Relaxed structures: In5AlSb6

One point defect at a time was put into In5AlSb6: In vacancy (site 2 of 3); Sb vacancy (site 2 of 4); In-on-Sb antisite (site 3 of 4). The perfect cell has 24 atoms. Its lattice was held, and the atoms relaxed.

A neutral In vacancy (site 2 of 3) in In5AlSb6 (Pmm2), 24-atom cell, relaxed in PBEsol:
23
Lattice="-4.567 0 -6.4432 4.567 0 -6.4432 0 -13.7321 0" pbc="T T T"
In -2.283 -4.529 -9.564
Sb 0.309 -4.563 -8.27
Sb -0.004 -0.07 -8.192
Sb 0.005 -9.12 -7.988
In -0.007 -11.529 -6.466
In -4.504 -2.369 -6.452
In -0.062 -2.369 -6.452
In -4.486 -6.719 -6.416
In -0.081 -6.719 -6.416
Sb 2.283 -11.557 -4.78
Sb 2.283 -6.823 -4.829
Sb 2.283 -2.226 -4.823
Sb -2.283 -11.56 -4.743
Sb -2.283 -6.384 -4.571
Sb -2.283 -2.593 -4.614
In -2.283 -9.01 -3.296
Al -2.283 -0.164 -3.276
In 2.283 -9.166 -3.225
Al 2.283 -0.046 -3.242
Sb -0.309 -4.563 -1.827
Sb 0.004 -0.07 -1.748
Sb -0.005 -9.12 -1.545
In 0.007 -11.529 -0.023

A neutral Sb vacancy (site 2 of 4) in In5AlSb6 (Pmm2), 24-atom cell, spin-polarized, relaxed in PBEsol:
{"group": "Amm2", "cell": {"a": 13.732, "b": 9.134, "c": 12.886}, "sites": [["Al", "4d", 0, 0.2183, 0.2646], ["In", "2b", 0.5, 0, 0.5042], ["In", "2b", 0.5, 0, 0.9937], ["In", "4c", 0.1167, 0, 0.519], ["In", "4c", 0.1634, 0, 0.9924], ["In", "8f", 0.3301, 0.2488, 0.745], ["Sb", "2a", 0, 0, 0.1272], ["Sb", "4c", 0.3143, 0, 0.6153], ["Sb", "4c", 0.3312, 0, 0.1185], ["Sb", "4e", 0.5, 0.2469, 0.3698], ["Sb", "8f", 0.1608, 0.2401, 0.3746]]}

A neutral In-on-Sb antisite (site 3 of 4) in In5AlSb6 (Pmm2), 24-atom cell, spin-polarized, relaxed in PBEsol:
24
Lattice="-4.567 0 -6.4432 4.567 0 -6.4432 0 -13.7321 0" pbc="T T T"
In 0 -6.865 -12.852
In 0 -2.205 -12.873
In -2.279 -9.213 -9.658
In 2.279 -9.213 -9.658
In -2.261 -4.52 -9.676
In 2.261 -4.52 -9.676
Sb 0 -13.711 -8.22
Sb 0 -9.224 -8.016
In 0 -4.551 -7.978
In 0 -6.876 -6.486
In 0 -2.22 -6.49
In 0 -11.543 -6.422
Sb -2.292 -11.557 -4.799
Sb 2.292 -11.557 -4.799
Sb -2.262 -6.874 -4.8
Sb 2.262 -6.874 -4.8
Sb -2.267 -2.156 -4.793
Sb 2.267 -2.156 -4.793
Al -2.285 -13.721 -3.225
Al 2.285 -13.721 -3.225
Sb 0 -0.004 -1.773
Sb 0 -9.175 -1.583
Sb 0 -4.545 -1.574
In 0 -11.519 -0.021
